Relaxed structures: ZnS

In ZnS, one Zn atom in 24 (site 5 of 8) was replaced by Be or Ir. All runs used one cell of 48 atoms, in which the atoms and the lattice relaxed.

Be substituting for Zn (site 5 of 8) in ZnS (P3m1), 1 in 24, relaxed in HSE06:
{"group": "P31m", "cell": {"a": 6.612, "c": 24.982}, "sites": [["Be", "1a", 0, 0, 0.3753], ["S", "1a", 0, 0, 0.2188], ["S", "1a", 0, 0, 0.4613], ["S", "1a", 0, 0, 0.8432], ["S", "2b", "1/3", "2/3", 0.2219], ["S", "2b", "1/3", "2/3", 0.4684], ["S", "2b", "1/3", "2/3", 0.8435], ["S", "3c", 0, 0.3328, 0.9691], ["S", "3c", 0, 0.3337, 0.7174], ["S", "3c", 0, 0.6652, 0.0949], ["S", "3c", 0, 0.6685, 0.5916], ["S", "3c", 0, 0.6908, 0.347], ["Zn", "1a", 0, 0, 0.1252], ["Zn", "1a", 0, 0, 0.749], ["Zn", "2b", "1/3", "2/3", 0.1275], ["Zn", "2b", "1/3", "2/3", 0.3748], ["Zn", "2b", "1/3", "2/3", 0.7494], ["Zn", "3c", 0, 0.3331, 0.8751], ["Zn", "3c", 0, 0.3344, 0.6234], ["Zn", "3c", 0, 0.6658, 0.0008], ["Zn", "3c", 0, 0.6714, 0.4976], ["Zn", "3c", 0, 0.6714, 0.2529]]}

Be substituting for Zn (site 5 of 8) in ZnS (P3m1), 1 in 24, relaxed in PBEsol:
{"group": "P31m", "cell": {"a": 6.528, "c": 24.692}, "sites": [["Be", "1a", 0, 0, 0.3752], ["S", "1a", 0, 0, 0.2186], ["S", "1a", 0, 0, 0.4618], ["S", "1a", 0, 0, 0.8432], ["S", "2b", "1/3", "2/3", 0.2216], ["S", "2b", "1/3", "2/3", 0.4684], ["S", "2b", "1/3", "2/3", 0.8435], ["S", "3c", 0, 0.3109, 0.3467], ["S", "3c", 0, 0.3316, 0.5918], ["S", "3c", 0, 0.3348, 0.0947], ["S", "3c", 0, 0.6662, 0.7174], ["S", "3c", 0, 0.6672, 0.969], ["Zn", "1a", 0, 0, 0.125], ["Zn", "1a", 0, 0, 0.7491], ["Zn", "2b", "1/3", "2/3", 0.1273], ["Zn", "2b", "1/3", "2/3", 0.3748], ["Zn", "2b", "1/3", "2/3", 0.7495], ["Zn", "3c", 0, 0.3287, 0.4979], ["Zn", "3c", 0, 0.3289, 0.2527], ["Zn", "3c", 0, 0.3342, 0.0008], ["Zn", "3c", 0, 0.6655, 0.6236], ["Zn", "3c", 0, 0.667, 0.8752]]}

Be substituting for Zn (site 5 of 8) in ZnS (P3m1), 1 in 24, relaxed in r2SCAN:
{"group": "P31m", "cell": {"a": 6.569, "c": 24.843}, "sites": [["Be", "1a", 0, 0, 0.6247], ["S", "1a", 0, 0, 0.1568], ["S", "1a", 0, 0, 0.5381], ["S", "1a", 0, 0, 0.7814], ["S", "2b", "1/3", "2/3", 0.1565], ["S", "2b", "1/3", "2/3", 0.5315], ["S", "2b", "1/3", "2/3", 0.7784], ["S", "3c", 0, 0.3328, 0.031], ["S", "3c", 0, 0.3337, 0.2825], ["S", "3c", 0, 0.6653, 0.9054], ["S", "3c", 0, 0.6684, 0.4081], ["S", "3c", 0, 0.689, 0.6533], ["Zn", "1a", 0, 0, 0.2509], ["Zn", "1a", 0, 0, 0.875], ["Zn", "2b", "1/3", "2/3", 0.2505], ["Zn", "2b", "1/3", "2/3", 0.6252], ["Zn", "2b", "1/3", "2/3", 0.8727], ["Zn", "3c", 0, 0.3331, 0.1248], ["Zn", "3c", 0, 0.3344, 0.3764], ["Zn", "3c", 0, 0.6659, 0.9992], ["Zn", "3c", 0, 0.6711, 0.7474], ["Zn", "3c", 0, 0.6711, 0.502]]}

Be substituting for Zn (site 5 of 8) in ZnS (P3m1), 1 in 24, relaxed in r2SCAN+rVV10:
{"group": "P31m", "cell": {"a": 6.543, "c": 24.755}, "sites": [["Be", "1a", 0, 0, 0.3753], ["S", "1a", 0, 0, 0.2185], ["S", "1a", 0, 0, 0.4619], ["S", "1a", 0, 0, 0.8432], ["S", "2b", "1/3", "2/3", 0.2215], ["S", "2b", "1/3", "2/3", 0.4685], ["S", "2b", "1/3", "2/3", 0.8435], ["S", "3c", 0, 0.3328, 0.969], ["S", "3c", 0, 0.3338, 0.7174], ["S", "3c", 0, 0.6652, 0.0946], ["S", "3c", 0, 0.6684, 0.5919], ["S", "3c", 0, 0.6889, 0.3467], ["Zn", "1a", 0, 0, 0.1249], ["Zn", "1a", 0, 0, 0.7491], ["Zn", "2b", "1/3", "2/3", 0.1273], ["Zn", "2b", "1/3", "2/3", 0.3748], ["Zn", "2b", "1/3", "2/3", 0.7495], ["Zn", "3c", 0, 0.333, 0.8752], ["Zn", "3c", 0, 0.3345, 0.6236], ["Zn", "3c", 0, 0.6658, 0.0008], ["Zn", "3c", 0, 0.6711, 0.2526], ["Zn", "3c", 0, 0.6713, 0.498]]}

Ir substituting for Zn (site 5 of 8) in ZnS (P3m1), 1 in 24, spin-polarized, relaxed in HSE06:
{"group": "P31m", "cell": {"a": 6.645, "c": 25.114}, "sites": [["Ir", "1a", 0, 0, 0.6248], ["S", "1a", 0, 0, 0.156], ["S", "1a", 0, 0, 0.53], ["S", "1a", 0, 0, 0.7814], ["S", "2b", "1/3", "2/3", 0.1561], ["S", "2b", "1/3", "2/3", 0.5309], ["S", "2b", "1/3", "2/3", 0.7818], ["S", "3c", 0, 0.3333, 0.281], ["S", "3c", 0, 0.3334, 0.0314], ["S", "3c", 0, 0.6641, 0.6566], ["S", "3c", 0, 0.6665, 0.4058], ["S", "3c", 0, 0.6669, 0.9067], ["Zn", "1a", 0, 0, 0.2497], ["Zn", "1a", 0, 0, 0.8751], ["Zn", "2b", "1/3", "2/3", 0.2498], ["Zn", "2b", "1/3", "2/3", 0.6245], ["Zn", "2b", "1/3", "2/3", 0.8755], ["Zn", "3c", 0, 0.3332, 0.3746], ["Zn", "3c", 0, 0.3334, 0.1249], ["Zn", "3c", 0, 0.6658, 0.4994], ["Zn", "3c", 0, 0.6661, 0.7504], ["Zn", "3c", 0, 0.6668, 0.0002]]}

Ir substituting for Zn (site 5 of 8) in ZnS (P3m1), 1 in 24, spin-polarized, relaxed in PBEsol:
{"group": "P31m", "cell": {"a": 6.555, "c": 24.809}, "sites": [["Ir", "1a", 0, 0, 0.6245], ["S", "1a", 0, 0, 0.1561], ["S", "1a", 0, 0, 0.5306], ["S", "1a", 0, 0, 0.7814], ["S", "2b", "1/3", "2/3", 0.1561], ["S", "2b", "1/3", "2/3", 0.5311], ["S", "2b", "1/3", "2/3", 0.7817], ["S", "3c", 0, 0.3331, 0.9067], ["S", "3c", 0, 0.3333, 0.6565], ["S", "3c", 0, 0.3334, 0.4059], ["S", "3c", 0, 0.6666, 0.0314], ["S", "3c", 0, 0.6667, 0.2812], ["Zn", "1a", 0, 0, 0.2497], ["Zn", "1a", 0, 0, 0.875], ["Zn", "2b", "1/3", "2/3", 0.2498], ["Zn", "2b", "1/3", "2/3", 0.6246], ["Zn", "2b", "1/3", "2/3", 0.8754], ["Zn", "3c", 0, 0.3332, 0.0002], ["Zn", "3c", 0, 0.3338, 0.7502], ["Zn", "3c", 0, 0.3341, 0.4994], ["Zn", "3c", 0, 0.6666, 0.1248], ["Zn", "3c", 0, 0.6668, 0.3746]]}

Ir substituting for Zn (site 5 of 8) in ZnS (P3m1), 1 in 24, spin-polarized, relaxed in r2SCAN:
{"group": "P31m", "cell": {"a": 6.598, "c": 24.965}, "sites": [["Ir", "1a", 0, 0, 0.3755], ["S", "1a", 0, 0, 0.2185], ["S", "1a", 0, 0, 0.4703], ["S", "1a", 0, 0, 0.844], ["S", "2b", "1/3", "2/3", 0.218], ["S", "2b", "1/3", "2/3", 0.469], ["S", "2b", "1/3", "2/3", 0.8439], ["S", "3c", 0, 0.3333, 0.7189], ["S", "3c", 0, 0.3334, 0.9686], ["S", "3c", 0, 0.6635, 0.3432], ["S", "3c", 0, 0.6664, 0.5943], ["S", "3c", 0, 0.6669, 0.0932], ["Zn", "1a", 0, 0, 0.1249], ["Zn", "1a", 0, 0, 0.7503], ["Zn", "2b", "1/3", "2/3", 0.1244], ["Zn", "2b", "1/3", "2/3", 0.3755], ["Zn", "2b", "1/3", "2/3", 0.7503], ["Zn", "3c", 0, 0.3331, 0.6255], ["Zn", "3c", 0, 0.3334, 0.8751], ["Zn", "3c", 0, 0.6656, 0.5008], ["Zn", "3c", 0, 0.6659, 0.2495], ["Zn", "3c", 0, 0.6668, 0.9997]]}

Ir substituting for Zn (site 5 of 8) in ZnS (P3m1), 1 in 24, spin-polarized, relaxed in r2SCAN+rVV10:
{"group": "P31m", "cell": {"a": 6.572, "c": 24.877}, "sites": [["Ir", "1a", 0, 0, 0.6245], ["S", "1a", 0, 0, 0.156], ["S", "1a", 0, 0, 0.5296], ["S", "1a", 0, 0, 0.7814], ["S", "2b", "1/3", "2/3", 0.1561], ["S", "2b", "1/3", "2/3", 0.531], ["S", "2b", "1/3", "2/3", 0.782], ["S", "3c", 0, 0.3332, 0.2811], ["S", "3c", 0, 0.3334, 0.0314], ["S", "3c", 0, 0.6633, 0.6568], ["S", "3c", 0, 0.6663, 0.4057], ["S", "3c", 0, 0.667, 0.9068], ["Zn", "1a", 0, 0, 0.2497], ["Zn", "1a", 0, 0, 0.8751], ["Zn", "2b", "1/3", "2/3", 0.2497], ["Zn", "2b", "1/3", "2/3", 0.6244], ["Zn", "2b", "1/3", "2/3", 0.8756], ["Zn", "3c", 0, 0.3331, 0.3745], ["Zn", "3c", 0, 0.3334, 0.1248], ["Zn", "3c", 0, 0.6655, 0.4992], ["Zn", "3c", 0, 0.6658, 0.7504], ["Zn", "3c", 0, 0.6668, 0.0003]]}
